Crystal record: W3Ti2Si4 (C2/m)

W3Ti2Si4 was derived from W3Ge2Si4 (C2/m; itself made from WSi2 by substitution) by replacing Ge by Zr, then replacing Zr by Ti.

r2SCAN: meta-GGA DFT (VASP), gave the structure
PBEsol: plane-wave DFT (GPAW), relaxed for itself
MACE-MPA-0: machine-learned potential, relaxed for itself

Computing times, on virtual CPUs of a shared server
Method | k-points | One run
r2SCAN (VASP) | 7×7×7 | not given
r2SCAN (GPAW) | 7×7×7 | 5.5 min on 8 CPUs
PBEsol (GPAW) | 7×7×7 | 2.3 min on 6 CPUs
TPSS (VASP) | 7×7×7 | not given
MACE-MPA-0 | n/a | under 1 s on 1 CPU
One run is the wall time to compute the 9-atom cell from scratch, at fixed geometry with those k-points, plus any analysis of its bands, orbitals and charges, which differs between methods.

A machine-learned potential finds that this structure, once disturbed, distorts and gains at least 16 meV per atom. The density of states is a broadened average over interpolated bands, and can be 20% or more from the value at the Fermi level itself.

The crystal is monoclinic (C2/m). Its primitive cell in POSCAR format:
W3Ti2Si4
1.0
6.1411 -2.293 -0.3055
6.1411 2.293 -0.3055
-1.0583 0 4.6826
Si Ti W
4 2 3
Direct
0.5631 0.5631 0.2964
0.4369 0.4369 0.7036
0.1208 0.1208 0.0579
0.8792 0.8792 0.9421
0.2163 0.2163 0.6147
0.7837 0.7837 0.3853
0.6551 0.6551 0.8424
0.3449 0.3449 0.1576
0 0 0.5

At 0 K, MACE-MPA-0 finds it unstable, with imaginary vibration in a supercell of 72 atoms (down to 60i cm⁻¹).

Property | Method and value
Formation energy (eV/atom) | r2SCAN gives −0.193, PBEsol gives −0.277, MACE-MPA-0 gives −0.248
Volume per atom (Å³) | r2SCAN gives 14.49, PBEsol gives 14.32, MACE-MPA-0 gives 14.49
Bulk modulus (GPa) | MACE-MPA-0 gives 216
Density of states at E_F (states/eV per atom) | r2SCAN gives 0.50, PBEsol gives 0.55

It has no band gap in r2SCAN, and the states at the Fermi level are mainly W d and Ti d.